Relaxed structures: PdNiSi2

Films of PdNiSi2 with (010) faces were cut to different thicknesses. Each has the bulk's composition, and bare surfaces. Indices refer to the conventional cell of the ordered crystal (P21/m). The in-plane lattice was held at the bulk's, and all atoms relaxed.

The (010) surface of PdNiSi2 (P21/m), 6.8 Å film, relaxed in PBEsol (VASP):
16
Lattice="5.8366 0.0012 0 -0.042 5.3521 0 0 0 18.0808" pbc="T T F"
Pd 1.151 0.069 6.56
Si 3.305 1.106 6.582
Si 5.478 3.49 6.608
Ni 1.785 2.729 6.789
Si 0.432 1.747 8.217
Ni 4.002 2.645 8.224
Si 2.432 4.321 8.192
Pd 4.658 5.315 8.156
Pd 1.137 0.039 9.925
Si 3.363 1.032 9.889
Ni 1.793 2.708 9.857
Si 5.362 3.607 9.864
Ni 4.009 2.624 11.292
Si 0.317 1.864 11.473
Si 2.49 4.247 11.499
Pd 4.644 5.285 11.52

The (010) surface of PdNiSi2 (P21/m), 8.5 Å film, relaxed in PBEsol (VASP):
20
Lattice="5.8366 0.0012 0 -0.042 5.3521 0 0 0 19.7743" pbc="T T F"
Pd 1.126 0.066 6.578
Si 3.278 1.077 6.614
Si 5.478 3.508 6.572
Ni 1.786 2.731 6.743
Si 0.434 1.771 8.198
Ni 4.009 2.645 8.193
Si 2.432 4.298 8.173
Pd 4.646 5.317 8.208
Pd 1.13 0.021 9.887
Si 3.36 1.101 9.887
Ni 1.784 2.724 9.887
Si 5.337 3.524 9.887
Si 0.434 1.771 11.576
Ni 4.009 2.645 11.581
Si 2.432 4.298 11.601
Pd 4.646 5.317 11.566
Ni 1.786 2.731 13.031
Pd 1.126 0.066 13.196
Si 3.278 1.077 13.16
Si 5.478 3.508 13.202
